Relaxed structures: In8Te3Se4S

One point defect at a time was put into In8Te3Se4S: Se vacancy (site 4 of 4); S-on-Te antisite (site 2 of 3); Te vacancy (site 3 of 3). The perfect cell has 48 atoms. Its lattice was held, and the atoms relaxed.

In8Te3Se4S (P3m1), relaxed in r2SCAN+D3(BJ):
{"group": "P3m1", "cell": {"a": 4.119, "c": 34.347}, "sites": [["In", "1b", "1/3", "2/3", 0.3254], ["In", "1b", "1/3", "2/3", 0.4069], ["In", "1b", "1/3", "2/3", 0.8363], ["In", "1b", "1/3", "2/3", 0.9173], ["In", "1c", "2/3", "1/3", 0.0918], ["In", "1c", "2/3", "1/3", 0.1731], ["In", "1c", "2/3", "1/3", 0.5811], ["In", "1c", "2/3", "1/3", 0.6616], ["S", "1c", "2/3", "1/3", 0.296], ["Se", "1b", "1/3", "2/3", 0.0565], ["Se", "1b", "1/3", "2/3", 0.208], ["Se", "1c", "2/3", "1/3", 0.4421], ["Se", "1c", "2/3", "1/3", 0.801], ["Te", "1b", "1/3", "2/3", 0.5379], ["Te", "1b", "1/3", "2/3", 0.7047], ["Te", "1c", "2/3", "1/3", 0.9603]]}

In8Te3Se4S (P3m1), relaxed in rVV10:
{"group": "P3m1", "cell": {"a": 4.212, "c": 34.126}, "sites": [["In", "1b", "1/3", "2/3", 0.0818], ["In", "1b", "1/3", "2/3", 0.1648], ["In", "1b", "1/3", "2/3", 0.5921], ["In", "1b", "1/3", "2/3", 0.6757], ["In", "1c", "2/3", "1/3", 0.3373], ["In", "1c", "2/3", "1/3", 0.42], ["In", "1c", "2/3", "1/3", 0.8259], ["In", "1c", "2/3", "1/3", 0.9092], ["S", "1c", "2/3", "1/3", 0.7054], ["Se", "1b", "1/3", "2/3", 0.7902], ["Se", "1b", "1/3", "2/3", 0.9454], ["Se", "1c", "2/3", "1/3", 0.2009], ["Se", "1c", "2/3", "1/3", 0.5561], ["Te", "1b", "1/3", "2/3", 0.2934], ["Te", "1b", "1/3", "2/3", 0.4639], ["Te", "1c", "2/3", "1/3", 0.0379]]}

A neutral Se vacancy (site 4 of 4) in In8Te3Se4S (P3m1), 48-atom cell, relaxed in r2SCAN+D3(BJ):
{"group": "P31m", "cell": {"a": 7.135, "c": 34.347}, "sites": [["In", "1a", 0, 0, 0.3352], ["In", "1a", 0, 0, 0.4156], ["In", "1a", 0, 0, 0.8287], ["In", "1a", 0, 0, 0.9102], ["In", "2b", "1/3", "2/3", 0.3331], ["In", "2b", "1/3", "2/3", 0.4139], ["In", "2b", "1/3", "2/3", 0.8282], ["In", "2b", "1/3", "2/3", 0.9096], ["In", "3c", 0, 0.6668, 0.6735], ["In", "3c", 0, 0.6668, 0.5918], ["In", "3c", 0, 0.6933, 0.088], ["In", "3c", 0, 0.7194, 0.1704], ["S", "1a", 0, 0, 0.703], ["S", "2b", "1/3", "2/3", 0.703], ["Se", "1a", 0, 0, 0.5564], ["Se", "2b", "1/3", "2/3", 0.1971], ["Se", "2b", "1/3", "2/3", 0.5565], ["Se", "3c", 0, 0.6653, 0.9452], ["Se", "3c", 0, 0.6673, 0.7932], ["Te", "1a", 0, 0, 0.0364], ["Te", "2b", "1/3", "2/3", 0.0496], ["Te", "3c", 0, 0.6641, 0.4577], ["Te", "3c", 0, 0.6707, 0.2906]]}

A neutral Se vacancy (site 4 of 4) in In8Te3Se4S (P3m1), 48-atom cell, relaxed in rVV10:
{"group": "P31m", "cell": {"a": 7.296, "c": 34.126}, "sites": [["In", "1a", 0, 0, 0.0884], ["In", "1a", 0, 0, 0.1721], ["In", "1a", 0, 0, 0.5829], ["In", "1a", 0, 0, 0.6655], ["In", "2b", "1/3", "2/3", 0.0889], ["In", "2b", "1/3", "2/3", 0.1725], ["In", "2b", "1/3", "2/3", 0.5856], ["In", "2b", "1/3", "2/3", 0.6688], ["In", "3c", 0, 0.2791, 0.8278], ["In", "3c", 0, 0.3074, 0.9128], ["In", "3c", 0, 0.3331, 0.4092], ["In", "3c", 0, 0.3331, 0.3254], ["S", "1a", 0, 0, 0.2954], ["S", "2b", "1/3", "2/3", 0.2954], ["Se", "1a", 0, 0, 0.4457], ["Se", "2b", "1/3", "2/3", 0.4455], ["Se", "2b", "1/3", "2/3", 0.8013], ["Se", "3c", 0, 0.3326, 0.2083], ["Se", "3c", 0, 0.3349, 0.0523], ["Te", "1a", 0, 0, 0.9656], ["Te", "2b", "1/3", "2/3", 0.9521], ["Te", "3c", 0, 0.3271, 0.7119], ["Te", "3c", 0, 0.3373, 0.5406]]}

A neutral S-on-Te antisite (site 2 of 3) in In8Te3Se4S (P3m1), 48-atom cell, relaxed in r2SCAN+D3(BJ):
{"group": "P31m", "cell": {"a": 7.135, "c": 34.347}, "sites": [["In", "1a", 0, 0, 0.0839], ["In", "1a", 0, 0, 0.1648], ["In", "1a", 0, 0, 0.5923], ["In", "1a", 0, 0, 0.6738], ["In", "2b", "1/3", "2/3", 0.0841], ["In", "2b", "1/3", "2/3", 0.1651], ["In", "2b", "1/3", "2/3", 0.5924], ["In", "2b", "1/3", "2/3", 0.6739], ["In", "3c", 0, 0.3166, 0.3363], ["In", "3c", 0, 0.3276, 0.4171], ["In", "3c", 0, 0.3333, 0.8272], ["In", "3c", 0, 0.3333, 0.9086], ["S", "1a", 0, 0, 0.3031], ["S", "3c", 0, 0.3332, 0.7033], ["Se", "1a", 0, 0, 0.7922], ["Se", "1a", 0, 0, 0.9439], ["Se", "2b", "1/3", "2/3", 0.7922], ["Se", "2b", "1/3", "2/3", 0.9439], ["Se", "3c", 0, 0.3323, 0.2003], ["Se", "3c", 0, 0.3336, 0.5571], ["Te", "1a", 0, 0, 0.4621], ["Te", "2b", "1/3", "2/3", 0.2947], ["Te", "2b", "1/3", "2/3", 0.4592], ["Te", "3c", 0, 0.3338, 0.041]]}

A neutral S-on-Te antisite (site 2 of 3) in In8Te3Se4S (P3m1), 48-atom cell, relaxed in rVV10:
{"group": "P31m", "cell": {"a": 7.296, "c": 34.126}, "sites": [["In", "1a", 0, 0, 0.3251], ["In", "1a", 0, 0, 0.4087], ["In", "1a", 0, 0, 0.8339], ["In", "1a", 0, 0, 0.9169], ["In", "2b", "1/3", "2/3", 0.325], ["In", "2b", "1/3", "2/3", 0.4087], ["In", "2b", "1/3", "2/3", 0.8338], ["In", "2b", "1/3", "2/3", 0.9169], ["In", "3c", 0, 0.6667, 0.1739], ["In", "3c", 0, 0.6667, 0.0904], ["In", "3c", 0, 0.6725, 0.5819], ["In", "3c", 0, 0.6835, 0.6648], ["S", "1a", 0, 0, 0.6986], ["S", "3c", 0, 0.6667, 0.2952], ["Se", "1a", 0, 0, 0.0542], ["Se", "1a", 0, 0, 0.2096], ["Se", "2b", "1/3", "2/3", 0.0542], ["Se", "2b", "1/3", "2/3", 0.2096], ["Se", "3c", 0, 0.6664, 0.4448], ["Se", "3c", 0, 0.6674, 0.7976], ["Te", "1a", 0, 0, 0.536], ["Te", "2b", "1/3", "2/3", 0.539], ["Te", "2b", "1/3", "2/3", 0.7072], ["Te", "3c", 0, 0.6666, 0.9608]]}

A neutral Te vacancy (site 3 of 3) in In8Te3Se4S (P3m1), 48-atom cell, relaxed in r2SCAN+D3(BJ):
{"group": "P31m", "cell": {"a": 7.135, "c": 34.347}, "sites": [["In", "1a", 0, 0, 0.3367], ["In", "1a", 0, 0, 0.4175], ["In", "1a", 0, 0, 0.829], ["In", "1a", 0, 0, 0.9102], ["In", "2b", "1/3", "2/3", 0.3375], ["In", "2b", "1/3", "2/3", 0.4181], ["In", "2b", "1/3", "2/3", 0.8301], ["In", "2b", "1/3", "2/3", 0.9116], ["In", "3c", 0, 0.6667, 0.6753], ["In", "3c", 0, 0.6667, 0.5937], ["In", "3c", 0, 0.6825, 0.1603], ["In", "3c", 0, 0.7311, 0.0786], ["S", "1a", 0, 0, 0.7049], ["S", "2b", "1/3", "2/3", 0.7048], ["Se", "1a", 0, 0, 0.2015], ["Se", "1a", 0, 0, 0.5585], ["Se", "2b", "1/3", "2/3", 0.1925], ["Se", "2b", "1/3", "2/3", 0.5585], ["Se", "3c", 0, 0.6652, 0.7947], ["Se", "3c", 0, 0.6692, 0.9466], ["Te", "2b", "1/3", "2/3", 0.0423], ["Te", "3c", 0, 0.6649, 0.2941], ["Te", "3c", 0, 0.6676, 0.4611]]}

A neutral Te vacancy (site 3 of 3) in In8Te3Se4S (P3m1), 48-atom cell, relaxed in rVV10:
{"group": "P31m", "cell": {"a": 7.296, "c": 34.126}, "sites": [["In", "1a", 0, 0, 0.0886], ["In", "1a", 0, 0, 0.1719], ["In", "1a", 0, 0, 0.582], ["In", "1a", 0, 0, 0.665], ["In", "2b", "1/3", "2/3", 0.087], ["In", "2b", "1/3", "2/3", 0.1707], ["In", "2b", "1/3", "2/3", 0.5809], ["In", "2b", "1/3", "2/3", 0.6637], ["In", "3c", 0, 0.2692, 0.9229], ["In", "3c", 0, 0.3186, 0.8388], ["In", "3c", 0, 0.3333, 0.4072], ["In", "3c", 0, 0.3333, 0.3235], ["S", "1a", 0, 0, 0.2935], ["S", "2b", "1/3", "2/3", 0.2936], ["Se", "1a", 0, 0, 0.4435], ["Se", "1a", 0, 0, 0.7967], ["Se", "2b", "1/3", "2/3", 0.4435], ["Se", "2b", "1/3", "2/3", 0.8053], ["Se", "3c", 0, 0.3303, 0.0511], ["Se", "3c", 0, 0.335, 0.207], ["Te", "2b", "1/3", "2/3", 0.9599], ["Te", "3c", 0, 0.3318, 0.5372], ["Te", "3c", 0, 0.3359, 0.7081]]}
